Na4AuIBrCl (P2/m)

Na4AuIBrCl was derived from Rb4AuBr2Cl (P2/m) by replacing Rb by Na, then replacing 50% of the Br by I in an ordered pattern.

The geometry is from r2SCAN (our DFT code, 500 eV cutoff) under symmetry constraints. Values from PBEsol (our DFT code) and the machine-learned potential SevenNet-l3i5 follow a separate relaxation.

Computing times, on virtual CPUs of a shared AMD EPYC server
Method | k-points | One run
r2SCAN (our DFT code) | 4×7×4 | 60 s on 1 CPU
PBEsol (our DFT code) | 4×7×4 | 48 s on 1 CPU
r2SCAN+D4 (our DFT code) | 4×7×4 | 27 s on 1 CPU
rMS-RPBEl (VASP) | 4×7×4 | not given
HSE06 (VASP) | 2×4×2 | not given
DD-r2SCANH (our DFT code) | 2×4×2 | 74 s on 1 CPU
SevenNet-l3i5 | n/a | under 1 s on 1 CPU
One run is the wall time to compute the 8-atom cell from scratch, at fixed geometry with those k-points, plus any analysis of its bands, orbitals and charges, which differs between methods. One run of DD-r2SCANH (our DFT code) leaves out the run for its permittivity.

Spin-orbit coupling is left out of the properties listed below, though the crystal holds I. The formation energy's elemental references include the Br2 molecule and the I2 molecule.

Band gap (eV): r2SCAN gives 2.77, PBEsol gives 2.34
Formation energy (eV/atom): r2SCAN gives −1.403, PBEsol gives −1.197, SevenNet-l3i5 gives −1.233
Volume per atom (Å³): r2SCAN gives 27.09, PBEsol gives 26.67, SevenNet-l3i5 gives 28.25
Mean static permittivity: r2SCAN gives 7.2, PBEsol gives 7.7
Bulk modulus (GPa): PBEsol gives 21, SevenNet-l3i5 gives 17
Harmonic-mean electron mass (m_e): r2SCAN gives 0.347, PBEsol gives 0.324

In r2SCAN the gap is nearly direct; the valence edge is mainly Au s; the conduction edge is mainly Na s and Au p. The hybrid DD-r2SCANH in our DFT code disagrees on the band gap, giving 3.97 eV.

At 0 K, r2SCAN finds no imaginary vibration at the zone centre.

The crystal is monoclinic (P2/m). Its primitive cell in extended XYZ format, in Å:
8
Lattice="7.2815 0 -0.0255 0 4.2291 0 -2.4394 0 7.045" pbc="T T T"
Cl -1.22 2.115 3.523
I 3.641 2.115 -0.013
Br 2.421 0 3.51
Na -0.094 0 5.108
Na 4.936 0 1.912
Na 1.12 2.115 1.861
Na 3.722 2.115 5.159
Au 0 0 0